Relaxed structures: WInO4

A uniaxial stress strained WInO4 along [100]. Positive strain is tensile. Indices refer to the conventional cell of the ordered crystal (P21/c). On the tetragonal axes of the simpler crystal in which In and W aren't told apart, [100] is of the type <101>. The atoms and the rest of the lattice relaxed, so that the only stress is the imposed one.

WInO4 (P21/c), relaxed in HSE06:
{"group": "P2_1/c", "cell": {"a": 5.711, "b": 4.739, "c": 5.695, "beta": 111.02}, "sites": [["In", "2a", 0, 0, 0], ["O", "4e", 0.1751, 0.1692, 0.3733], ["O", "4e", 0.3751, 0.7225, 0.6842], ["W", "2d", 0.5, 0, 0.5]]}

WInO4 (P21/c), -1.2% uniaxial strain along [100], relaxed in r2SCAN:
{"group": "P2_1/c", "cell": {"a": 5.645, "b": 4.793, "c": 5.681, "beta": 110.26}, "sites": [["In", "2a", 0, 0, 0], ["O", "4e", 0.1717, 0.1685, 0.3741], ["O", "4e", 0.3756, 0.7214, 0.6846], ["W", "2d", 0.5, 0, 0.5]]}

WInO4 (P21/c), -1.2% uniaxial strain along [100], relaxed in PBEsol:
{"group": "P2_1/c", "cell": {"a": 5.648, "b": 4.804, "c": 5.663, "beta": 109.98}, "sites": [["In", "2a", 0, 0, 0], ["O", "4e", 0.1722, 0.1659, 0.3759], ["O", "4e", 0.3777, 0.7208, 0.6856], ["W", "2d", 0.5, 0, 0.5]]}

WInO4 (P21/c), -1.2% uniaxial strain along [100], relaxed in HSE06:
{"group": "P2_1/c", "cell": {"a": 5.642, "b": 4.775, "c": 5.681, "beta": 110.51}, "sites": [["In", "2a", 0, 0, 0], ["O", "4e", 0.1724, 0.1669, 0.3746], ["O", "4e", 0.3758, 0.7219, 0.6851], ["W", "2d", 0.5, 0, 0.5]]}

WInO4 (P21/c), -2.4% uniaxial strain along [100], relaxed in r2SCAN:
{"group": "P2_1/c", "cell": {"a": 5.576, "b": 4.83, "c": 5.663, "beta": 109.72}, "sites": [["In", "2a", 0, 0, 0], ["O", "4e", 0.1687, 0.1658, 0.3753], ["O", "4e", 0.3766, 0.7204, 0.6852], ["W", "2d", 0.5, 0, 0.5]]}

WInO4 (P21/c), -2.4% uniaxial strain along [100], relaxed in PBEsol:
{"group": "P2_1/c", "cell": {"a": 5.58, "b": 4.84, "c": 5.646, "beta": 109.43}, "sites": [["In", "2a", 0, 0, 0], ["O", "4e", 0.1692, 0.1632, 0.3771], ["O", "4e", 0.3787, 0.72, 0.6863], ["W", "2d", 0.5, 0, 0.5]]}

WInO4 (P21/c), -2.4% uniaxial strain along [100], relaxed in HSE06:
{"group": "P2_1/c", "cell": {"a": 5.573, "b": 4.812, "c": 5.665, "beta": 110.0}, "sites": [["In", "2a", 0, 0, 0], ["O", "4e", 0.1697, 0.1647, 0.3757], ["O", "4e", 0.3767, 0.7211, 0.6859], ["W", "2d", 0.5, 0, 0.5]]}

WInO4 (P21/c), -3.6% uniaxial strain along [100], relaxed in r2SCAN:
{"group": "P2_1/c", "cell": {"a": 5.508, "b": 4.867, "c": 5.646, "beta": 109.18}, "sites": [["In", "2a", 0, 0, 0], ["O", "4e", 0.1659, 0.1634, 0.3765], ["O", "4e", 0.3777, 0.7193, 0.6858], ["W", "2d", 0.5, 0, 0.5]]}

WInO4 (P21/c), -3.6% uniaxial strain along [100], relaxed in PBEsol:
{"group": "P2_1/c", "cell": {"a": 5.511, "b": 4.876, "c": 5.628, "beta": 108.88}, "sites": [["In", "2a", 0, 0, 0], ["O", "4e", 0.1661, 0.1606, 0.3784], ["O", "4e", 0.3799, 0.719, 0.6869], ["W", "2d", 0.5, 0, 0.5]]}

WInO4 (P21/c), -3.6% uniaxial strain along [100], relaxed in HSE06:
{"group": "P2_1/c", "cell": {"a": 5.505, "b": 4.848, "c": 5.648, "beta": 109.47}, "sites": [["In", "2a", 0, 0, 0], ["O", "4e", 0.167, 0.1625, 0.3769], ["O", "4e", 0.3776, 0.7202, 0.6865], ["W", "2d", 0.5, 0, 0.5]]}

WInO4 (P21/c), -3.6% uniaxial strain along [100], other dimensions held, relaxed in r2SCAN:
{"group": "P2_1/c", "cell": {"a": 5.509, "b": 4.756, "c": 5.673, "beta": 110.12}, "sites": [["In", "2a", 0, 0, 0], ["O", "4e", 0.1654, 0.1673, 0.3733], ["O", "4e", 0.3754, 0.7226, 0.6867], ["W", "2d", 0.5, 0, 0.5]]}

WInO4 (P21/c), -3.6% uniaxial strain along [100], other dimensions held, relaxed in PBEsol:
{"group": "P2_1/c", "cell": {"a": 5.512, "b": 4.768, "c": 5.655, "beta": 109.84}, "sites": [["In", "2a", 0, 0, 0], ["O", "4e", 0.1654, 0.1648, 0.3751], ["O", "4e", 0.3774, 0.7215, 0.6872], ["W", "2d", 0.5, 0, 0.5]]}

WInO4 (P21/c), -3.6% uniaxial strain along [100], other dimensions held, relaxed in HSE06:
{"group": "P2_1/c", "cell": {"a": 5.506, "b": 4.739, "c": 5.67, "beta": 110.34}, "sites": [["In", "2a", 0, 0, 0], ["O", "4e", 0.1663, 0.1657, 0.3742], ["O", "4e", 0.3754, 0.723, 0.6871], ["W", "2d", 0.5, 0, 0.5]]}
